Relaxed structures: CsAlO2

Biaxial strain was applied to CsAlO2 in the (001) plane. Positive strain is tensile. The atoms and the rest of the lattice relaxed, so that the only stress is the imposed one.

CsAlO2 (Fd-3m), -1% biaxial strain in the (001) plane, relaxed in PBEsol (VASP):
{"group": "I4_1/amd", "origin": 2, "cell": {"a": 5.685, "c": 8.228}, "sites": [["Al", "4a", 0, 0.25, 0.875], ["Cs", "4b", 0, 0.25, 0.375], ["O", "8c", 0, 0, 0]]}

CsAlO2 (Fd-3m), +1% biaxial strain in the (001) plane, relaxed in PBEsol (VASP):
{"group": "I4_1/amd", "origin": 2, "cell": {"a": 5.799, "c": 8.017}, "sites": [["Al", "4a", 0, 0.25, 0.875], ["Cs", "4b", 0, 0.25, 0.375], ["O", "8c", 0, 0, 0]]}

CsAlO2 (Fd-3m), +2% biaxial strain in the (001) plane, relaxed in PBEsol (VASP):
{"group": "I4_1/amd", "origin": 2, "cell": {"a": 5.857, "c": 7.916}, "sites": [["Al", "4a", 0, 0.25, 0.875], ["Cs", "4b", 0, 0.25, 0.375], ["O", "8c", 0, 0, 0]]}

CsAlO2 (Fd-3m), +2% biaxial strain in the (001) plane, other dimensions held, relaxed in PBEsol (VASP):
{"group": "I4_1/amd", "origin": 2, "cell": {"a": 5.857, "c": 8.121}, "sites": [["Al", "4a", 0, 0.25, 0.875], ["Cs", "4b", 0, 0.25, 0.375], ["O", "8c", 0, 0, 0]]}
